Relaxed structures: NbV3O8

In NbV3O8, every V atom was replaced by Ti, Ta or W. Each began in the structure of NbV3O8, and the atoms and the lattice relaxed within its symmetry.

NbV3O8 (Cm), spin-polarized, relaxed in PBEsol:
{"group": "Cm", "cell": {"a": 12.031, "b": 3.775, "c": 6.47, "beta": 106.61}, "sites": [["Nb", "2a", 0.3014, 0, 0.7214], ["O", "2a", 0.0606, 0.5, 0.3667], ["O", "2a", 0.1265, 0, 0.6955], ["O", "2a", 0.143, 0.5, 0.0002], ["O", "2a", 0.234, 0, 0.3419], ["O", "2a", 0.2644, 0.5, 0.6508], ["O", "2a", 0.3633, 0, 0.0073], ["O", "2a", 0.3654, 0.5, 0.3046], ["O", "2a", 0.4406, 0, 0.6348], ["V", "2a", 0.1023, 0.5, 0.6959], ["V", "2a", 0.1971, 0.5, 0.2704], ["V", "2a", 0.4015, 0, 0.3105]]}

NbTi3O8 (Cm), relaxed in PBEsol:
{"group": "Cm", "cell": {"a": 12.152, "b": 3.817, "c": 6.604, "beta": 106.54}, "sites": [["Nb", "2a", 0.3001, 0, 0.7186], ["O", "2a", 0.0601, 0.5, 0.3653], ["O", "2a", 0.1274, 0, 0.6819], ["O", "2a", 0.1418, 0.5, 0.9997], ["O", "2a", 0.2358, 0, 0.3482], ["O", "2a", 0.2641, 0.5, 0.6533], ["O", "2a", 0.3617, 0, 0.0032], ["O", "2a", 0.3654, 0.5, 0.3067], ["O", "2a", 0.4414, 0, 0.6346], ["Ti", "2a", 0.1025, 0.5, 0.7075], ["Ti", "2a", 0.1978, 0.5, 0.2777], ["Ti", "2a", 0.4018, 0, 0.3032]]}

NbTi3O8 (Cm), relaxed in r2SCAN:
{"group": "Cm", "cell": {"a": 12.208, "b": 3.816, "c": 6.642, "beta": 106.57}, "sites": [["Nb", "2a", 0.3015, 0, 0.72], ["O", "2a", 0.0601, 0.5, 0.3667], ["O", "2a", 0.1292, 0, 0.6852], ["O", "2a", 0.14, 0.5, 0.9999], ["O", "2a", 0.2358, 0, 0.347], ["O", "2a", 0.2637, 0.5, 0.6553], ["O", "2a", 0.3637, 0, 0.0027], ["O", "2a", 0.3641, 0.5, 0.3041], ["O", "2a", 0.4413, 0, 0.6328], ["Ti", "2a", 0.1017, 0.5, 0.7085], ["Ti", "2a", 0.1967, 0.5, 0.2763], ["Ti", "2a", 0.4021, 0, 0.3016]]}

NbTa3O8 (Cm), unstable to distortion according to a learned potential, relaxed in r2SCAN:
{"group": "Cm", "cell": {"a": 12.12, "b": 4.092, "c": 6.592, "beta": 107.32}, "sites": [["Nb", "2a", 0.2793, 0, 0.6866], ["O", "2a", 0.0658, 0.5, 0.3753], ["O", "2a", 0.1079, 0, 0.7032], ["O", "2a", 0.154, 0.5, 0.0104], ["O", "2a", 0.2191, 0, 0.3229], ["O", "2a", 0.2786, 0.5, 0.6701], ["O", "2a", 0.3475, 0, 0.9926], ["O", "2a", 0.3914, 0.5, 0.3038], ["O", "2a", 0.4369, 0, 0.6244], ["Ta", "2a", 0.1078, 0.5, 0.7101], ["Ta", "2a", 0.2199, 0.5, 0.3114], ["Ta", "2a", 0.3919, 0, 0.2893]]}

NbW3O8 (Cm), relaxed in r2SCAN:
{"group": "Cm", "cell": {"a": 12.077, "b": 4.008, "c": 6.612, "beta": 111.28}, "sites": [["Nb", "2a", 0.2822, 0, 0.7259], ["O", "2a", 0.0689, 0.5, 0.3411], ["O", "2a", 0.1006, 0, 0.6705], ["O", "2a", 0.1578, 0.5, 0.9911], ["O", "2a", 0.2202, 0, 0.3367], ["O", "2a", 0.2746, 0.5, 0.6439], ["O", "2a", 0.3454, 0, 0.0153], ["O", "2a", 0.3971, 0.5, 0.3293], ["O", "2a", 0.4334, 0, 0.664], ["W", "2a", 0.0988, 0.5, 0.6627], ["W", "2a", 0.2212, 0.5, 0.2799], ["W", "2a", 0.3997, 0, 0.3395]]}

NbW3O8 (Cm), held on the lattice of NbV3O8, relaxed in PBEsol:
{"group": "Cm", "cell": {"a": 12.032, "b": 3.775, "c": 6.47, "beta": 106.62}, "sites": [["Nb", "2a", 0.297, 0, 0.753], ["O", "2a", 0.064, 0.5, 0.3792], ["O", "2a", 0.1016, 0.5, 0.0017], ["O", "2a", 0.1137, 0, 0.7061], ["O", "2a", 0.2191, 0, 0.3565], ["O", "2a", 0.267, 0.5, 0.6178], ["O", "2a", 0.3881, 0.5, 0.2999], ["O", "2a", 0.4061, 0, 0.0073], ["O", "2a", 0.4353, 0, 0.6202], ["W", "2a", 0.1142, 0.5, 0.7051], ["W", "2a", 0.2104, 0.5, 0.2582], ["W", "2a", 0.3836, 0, 0.2949]]}

NbW3O8 (Cm), held on the lattice of NbV3O8, relaxed in r2SCAN:
{"group": "Cm", "cell": {"a": 12.259, "b": 3.728, "c": 6.594, "beta": 106.64}, "sites": [["Nb", "2a", 0.2938, 0, 0.7582], ["O", "2a", 0.0621, 0.5, 0.364], ["O", "2a", 0.1056, 0, 0.6906], ["O", "2a", 0.1355, 0.5, 0.9983], ["O", "2a", 0.2236, 0, 0.3784], ["O", "2a", 0.2664, 0.5, 0.6298], ["O", "2a", 0.3873, 0.5, 0.3021], ["O", "2a", 0.4046, 0, 0.0064], ["O", "2a", 0.4308, 0, 0.6187], ["W", "2a", 0.103, 0.5, 0.6854], ["W", "2a", 0.2053, 0.5, 0.2712], ["W", "2a", 0.3822, 0, 0.2968]]}
